Monoclinic Li3Cd3Ag6Sn4 from first principles

This crystal was built from Li3Ag3Sn2 (Pmm2; itself made from Ag3Sn by substitution) by replacing 50% of the Li by Cd in an ordered pattern.

Method
The geometry is from PBE (VASP, 520 eV cutoff) under symmetry constraints. Values from the machine-learned potential PET-MAD-S 1.6 follow a separate relaxation.

Computing times, on virtual CPUs of a shared server
Method | k-points | One run
PBE (VASP) | 5×5×5 | 3.9 min on 12 CPUs
rSCAN (VASP) | 5×5×5 | 3.6 min on 16 CPUs
PET-MAD-S 1.6 | n/a | under 1 s on 1 CPU
One run is the wall time to compute the 16-atom cell from scratch, at fixed geometry with those k-points, plus any analysis of its bands, orbitals and charges, which differs between methods.

The density of states is a broadened average over interpolated bands, and can be 20% or more from the value at the Fermi level itself.

Structure
The crystal is monoclinic (Cm). Its primitive cell in fractional coordinates:
a, b, c = 7.203, 7.203, 7.851 Å; α, β, γ = 65.16°, 114.11°, 84.44°
Li 0.5849 0.0821 0.5029
Li 0.0905 0.5814 0.5091
Li 0.7032 0.4589 0.2442
Cd 0.4549 0.707 0.7479
Cd 0.9501 0.2074 0.7427
Cd 0.2016 0.9526 0.2491
Ag 0.4178 0.9115 0.9995
Ag 0.9111 0.4183 0.9995
Ag 0.5404 0.2898 0.7482
Ag 0.038 0.7922 0.7482
Ag 0.3034 0.5375 0.2555
Ag 0.793 0.048 0.2555
Sn 0.8355 0.8272 0.0083
Sn 0.344 0.3338 0.0102
Sn 0.1604 0.1814 0.4896
Sn 0.6711 0.6708 0.4896

Properties
Property | Method and value
Formation energy (eV/atom) | PBE gives −0.136, PET-MAD-S 1.6 gives −0.106
Volume per atom (Å³) | PBE gives 19.95, PET-MAD-S 1.6 gives 19.39
Bulk modulus (GPa) | PET-MAD-S 1.6 gives 56
Density of states within 0.4 eV of E_F (states/eV per atom) | PBE gives 0.26

It has no band gap in PBE.

Stability
At 0 K, PET-MAD-S 1.6 finds no imaginary vibration at the zone centre. Its PBE energy of mixing from Li3Ag3Sn2 and Cd3Ag3Sn2 in the Pmm2 structure is −26 meV/atom.